Cubic Hf3Sn from first principles

This crystal was built from Nb3Sn (Pm-3n) by replacing Nb by Hf.

How was it computed?
r2SCAN: meta-GGA DFT (our DFT code), gave the structure
HSE06: hybrid DFT (our DFT code), relaxed for itself
PBEsol: plane-wave DFT (our DFT code), relaxed for itself
PET-OMat-S: machine-learned potential, relaxed for itself

Computing times, on virtual CPUs of a shared AMD EPYC server
Method | k-points | One run
r2SCAN (our DFT code) | 7×7×7 | 43 s on 1 CPU
r2SCAN (VASP) | 7×7×7 | not given
PBEsol (our DFT code) | 7×7×7 | 30 s on 1 CPU
MS2 (GPAW) | 7×7×7 | not given
SCAN+rVV10 (VASP) | 7×7×7 | not given
HSE06 (our DFT code) | 6×6×6 | 40 s on 8 CPUs
PET-OMat-S | n/a | under 1 s on 1 CPU
One run is the wall time to compute the 8-atom cell from scratch, at fixed geometry with those k-points, plus any analysis of its bands, orbitals and charges, which differs between methods.

HSE06 tends to make a metal's bands too wide and its moments too large, so a GGA is often nearer to measurement. The density of states is a broadened average over interpolated bands, and can be 20% or more from the value at the Fermi level itself.

Where are the atoms?
Cubic, Pm-3n (No. 223), with a = 5.569 Å
Hf 6c (0, 1/2, 1/4)
Sn 2a (0, 0, 0)

What does the calculation predict?
Property | r2SCAN | HSE06 | PBEsol | PET-OMat-S
Formation energy (eV/atom) | −0.239 | −0.214 | −0.271 | −0.210
Volume per atom (Å³) | 21.59 | 21.81 | 21.00 | 21.84
Bulk modulus (GPa) | n/a | 115 | 118 | 105
Density of states at E_F (states/eV per atom) | 1.15 | 0.95 | 1.21 | n/a
Shear modulus (GPa) | n/a | n/a | 42 | 33
Debye temperature from elasticity (K) | n/a | n/a | 219 | 195
Highest phonon at Γ (cm⁻¹) | 211 | n/a | 207 | 202

It has no band gap in r2SCAN, and the states at the Fermi level are mainly Hf d. It has none in HSE06 either.

What is known of its stability?
At 0 K, r2SCAN finds no imaginary vibration at the zone centre.